Relaxed structures: Ag6ZnGa

In Ag6ZnGa, one Ga atom in 4 was replaced by Ge or Cd. All runs used one cell of 32 atoms, in which the atoms and the lattice relaxed.

Ag6ZnGa (P4/mmm), relaxed in r2SCAN+SOC:
{"group": "P4/mmm", "cell": {"a": 4.106, "c": 7.916}, "sites": [["Ag", "1a", 0, 0, 0], ["Ag", "1b", 0, 0, 0.5], ["Ag", "4i", 0, 0.5, 0.2476], ["Ga", "1d", 0.5, 0.5, 0.5], ["Zn", "1c", 0.5, 0.5, 0]]}

Ag6ZnGa (P4/mmm), relaxed in HSE06:
{"group": "P4/mmm", "cell": {"a": 4.145, "c": 7.964}, "sites": [["Ag", "1a", 0, 0, 0], ["Ag", "1b", 0, 0, 0.5], ["Ag", "4i", 0, 0.5, 0.2484], ["Ga", "1d", 0.5, 0.5, 0.5], ["Zn", "1c", 0.5, 0.5, 0]]}

Ag6ZnGa (P4/mmm), relaxed in HSE12:
{"group": "P4/mmm", "cell": {"a": 4.146, "c": 7.958}, "sites": [["Ag", "1a", 0, 0, 0], ["Ag", "1b", 0, 0, 0.5], ["Ag", "4i", 0, 0.5, 0.2485], ["Ga", "1d", 0.5, 0.5, 0.5], ["Zn", "1c", 0.5, 0.5, 0]]}

Ge substituting for Ga in Ag6ZnGa (P4/mmm), 1 in 4, relaxed in r2SCAN:
{"group": "I4/mmm", "cell": {"a": 8.142, "c": 16.193}, "sites": [["Ag", "8f", 0.25, 0.25, 0.25], ["Ag", "8h", 0.2487, 0.2487, 0.5], ["Ag", "16n", 0, 0.2501, 0.3737], ["Ag", "16n", 0, 0.2508, 0.1271], ["Ga", "2b", 0, 0, 0.5], ["Ga", "4c", 0, 0.5, 0], ["Ge", "2a", 0, 0, 0], ["Zn", "4d", 0, 0.5, 0.25], ["Zn", "4e", 0, 0, 0.2507]]}

Ge substituting for Ga in Ag6ZnGa (P4/mmm), 1 in 4, relaxed in PBEsol:
{"group": "I4/mmm", "cell": {"a": 8.052, "c": 16.036}, "sites": [["Ag", "8f", 0.25, 0.25, 0.25], ["Ag", "8h", 0.2485, 0.2485, 0.5], ["Ag", "16n", 0, 0.2502, 0.3738], ["Ag", "16n", 0, 0.2506, 0.1267], ["Ga", "2b", 0, 0, 0.5], ["Ga", "4c", 0, 0.5, 0], ["Ge", "2a", 0, 0, 0], ["Zn", "4d", 0, 0.5, 0.25], ["Zn", "4e", 0, 0, 0.2504]]}

Ge substituting for Ga in Ag6ZnGa (P4/mmm), 1 in 4, relaxed in r2SCAN+SOC:
{"group": "I4/mmm", "cell": {"a": 8.138, "c": 16.185}, "sites": [["Ag", "8f", 0.25, 0.25, 0.25], ["Ag", "8h", 0.2487, 0.2487, 0.5], ["Ag", "16n", 0, 0.2501, 0.3737], ["Ag", "16n", 0, 0.2508, 0.1271], ["Ga", "2b", 0, 0, 0.5], ["Ga", "4c", 0, 0.5, 0], ["Ge", "2a", 0, 0, 0], ["Zn", "4d", 0, 0.5, 0.25], ["Zn", "4e", 0, 0, 0.2507]]}

Ge substituting for Ga in Ag6ZnGa (P4/mmm), 1 in 4, relaxed in HSE06:
{"group": "I4/mmm", "cell": {"a": 8.193, "c": 16.372}, "sites": [["Ag", "8f", 0.25, 0.25, 0.25], ["Ag", "8h", 0.2489, 0.2489, 0.5], ["Ag", "16n", 0, 0.2503, 0.3742], ["Ag", "16n", 0, 0.2504, 0.1265], ["Ga", "2b", 0, 0, 0.5], ["Ga", "4c", 0, 0.5, 0], ["Ge", "2a", 0, 0, 0], ["Zn", "4d", 0, 0.5, 0.25], ["Zn", "4e", 0, 0, 0.2509]]}

Ge substituting for Ga in Ag6ZnGa (P4/mmm), 1 in 4, relaxed in HSE12:
{"group": "I4/mmm", "cell": {"a": 8.191, "c": 16.37}, "sites": [["Ag", "8f", 0.25, 0.25, 0.25], ["Ag", "8h", 0.249, 0.249, 0.5], ["Ag", "16n", 0, 0.2503, 0.1265], ["Ag", "16n", 0, 0.2504, 0.3743], ["Ga", "2b", 0, 0, 0.5], ["Ga", "4c", 0, 0.5, 0], ["Ge", "2a", 0, 0, 0], ["Zn", "4d", 0, 0.5, 0.25], ["Zn", "4e", 0, 0, 0.2511]]}

Cd substituting for Ga in Ag6ZnGa (P4/mmm), 1 in 4, relaxed in r2SCAN:
{"group": "I4/mmm", "cell": {"a": 8.193, "c": 16.04}, "sites": [["Ag", "8f", 0.25, 0.25, 0.25], ["Ag", "8h", 0.247, 0.247, 0.5], ["Ag", "16n", 0, 0.2484, 0.3729], ["Ag", "16n", 0, 0.2539, 0.127], ["Cd", "2a", 0, 0, 0], ["Ga", "2b", 0, 0, 0.5], ["Ga", "4c", 0, 0.5, 0], ["Zn", "4d", 0, 0.5, 0.25], ["Zn", "4e", 0, 0, 0.2471]]}

Cd substituting for Ga in Ag6ZnGa (P4/mmm), 1 in 4, relaxed in PBEsol:
{"group": "I4/mmm", "cell": {"a": 8.095, "c": 15.923}, "sites": [["Ag", "8f", 0.25, 0.25, 0.25], ["Ag", "8h", 0.2469, 0.2469, 0.5], ["Ag", "16n", 0, 0.2486, 0.3731], ["Ag", "16n", 0, 0.2536, 0.1269], ["Cd", "2a", 0, 0, 0], ["Ga", "2b", 0, 0, 0.5], ["Ga", "4c", 0, 0.5, 0], ["Zn", "4d", 0, 0.5, 0.25], ["Zn", "4e", 0, 0, 0.2477]]}

Cd substituting for Ga in Ag6ZnGa (P4/mmm), 1 in 4, relaxed in r2SCAN+SOC:
{"group": "I4/mmm", "cell": {"a": 8.188, "c": 16.038}, "sites": [["Ag", "8f", 0.25, 0.25, 0.25], ["Ag", "8h", 0.2469, 0.2469, 0.5], ["Ag", "16n", 0, 0.2484, 0.3729], ["Ag", "16n", 0, 0.2538, 0.127], ["Cd", "2a", 0, 0, 0], ["Ga", "2b", 0, 0, 0.5], ["Ga", "4c", 0, 0.5, 0], ["Zn", "4d", 0, 0.5, 0.25], ["Zn", "4e", 0, 0, 0.2471]]}

Cd substituting for Ga in Ag6ZnGa (P4/mmm), 1 in 4, relaxed in HSE06:
{"group": "I4/mmm", "cell": {"a": 8.264, "c": 16.157}, "sites": [["Ag", "8f", 0.25, 0.25, 0.25], ["Ag", "8h", 0.2471, 0.2471, 0.5], ["Ag", "16n", 0, 0.2484, 0.3734], ["Ag", "16n", 0, 0.2541, 0.1266], ["Cd", "2a", 0, 0, 0], ["Ga", "2b", 0, 0, 0.5], ["Ga", "4c", 0, 0.5, 0], ["Zn", "4d", 0, 0.5, 0.25], ["Zn", "4e", 0, 0, 0.2471]]}

Cd substituting for Ga in Ag6ZnGa (P4/mmm), 1 in 4, relaxed in HSE12:
{"group": "I4/mmm", "cell": {"a": 8.262, "c": 16.157}, "sites": [["Ag", "8f", 0.25, 0.25, 0.25], ["Ag", "8h", 0.2471, 0.2471, 0.5], ["Ag", "16n", 0, 0.2483, 0.3735], ["Ag", "16n", 0, 0.2542, 0.1266], ["Cd", "2a", 0, 0, 0], ["Ga", "2b", 0, 0, 0.5], ["Ga", "4c", 0, 0.5, 0], ["Zn", "4d", 0, 0.5, 0.25], ["Zn", "4e", 0, 0, 0.247]]}
